Relaxed structures from a DFT study of Sb on Nb's site in Nb2O5 (C2/c)

They can include metastable forms and reference structures, such as a clean host or a free molecule. Learned potentials proposed many of the starting structures, and made any amorphous part.

A periodic cell (Nb19O50Sb, charge -2), relaxed in DD-RSH-CAM:
70
Lattice="6.3972 -7.3394 0.0298 -7.8231 -2.4465 5.3619 -4.9713 -7.3394 -5.4214" pbc="T T T"
O 0.841 -14.199 -4.177
Nb -0.812 -13.468 -4.081
Nb -3.54 -11.018 -4.03
Sb -3.664 -6.109 -4.041
O -1.78 -15.009 -3.362
O -1.712 -10.128 -3.413
O 2.081 -11.853 -2.824
O -4.17 -9.49 -2.82
O -0.73 -12.486 -2.582
O -7.146 -10.025 -2.641
O -0.846 -7.577 -2.643
O -3.213 -11.888 -2.025
O 3.173 -9.454 -1.983
O -3.237 -7.065 -1.701
O -6.04 -12.743 -1.419
Nb -1.476 -11.029 -1.384
Nb -7.823 -8.516 -1.39
O -6.031 -7.92 -1.358
Nb -4.293 -13.492 -1.313
Nb 2.119 -10.964 -1.293
O 0.351 -10.35 -1.321
Nb -4.231 -8.573 -1.276
Nb -1.469 -6.114 -1.317
Nb 2.154 -6.09 -1.334
O 0.36 -5.529 -1.305
O -8.775 -11.972 -0.807
O -2.421 -14.362 -0.659
O 3.908 -7.017 -0.689
O -2.437 -4.573 -0.68
O -2.424 -9.48 -0.646
O -5.025 -14.872 -0.291
O -4.911 -10.064 -0.081
O 1.476 -7.627 -0.097
O -4.903 -5.155 -0.131
O 1.462 -2.754 -0.115
O -7.872 -14.417 0.079
O -1.426 -11.959 0.102
O -7.797 -9.533 0.05
O -1.476 -2.192 0.09
O -1.402 -7.078 0.181
O -10.168 -10.337 0.427
O -3.939 -12.566 0.689
O 2.394 -5.217 0.679
O -3.947 -2.767 0.683
O -3.949 -7.698 0.751
O -6.731 -11.669 1.299
Nb -8.591 -11.044 1.262
Nb -2.148 -8.616 1.337
O -6.728 -6.752 1.323
Nb -8.547 -6.127 1.337
Nb -2.17 -3.698 1.331
Nb -4.973 -11.075 1.388
O -0.349 -9.221 1.391
Nb 1.446 -8.574 1.395
Nb -4.954 -6.141 1.361
O -0.364 -4.281 1.358
O -3.153 -10.104 2.039
O -3.115 -5.235 1.984
O -9.394 -7.544 2.112
O -5.673 -9.555 2.572
O 0.766 -7.043 2.565
O -5.582 -4.686 2.564
O -2.151 -7.618 2.811
O -8.532 -5.052 2.767
O -4.659 -2.124 3.349
O -4.66 -7.046 3.354
Nb -2.847 -10.963 4.036
Nb -2.83 -6.115 4.008
Nb -5.64 -3.636 4.049
O -7.433 -3.018 4.051
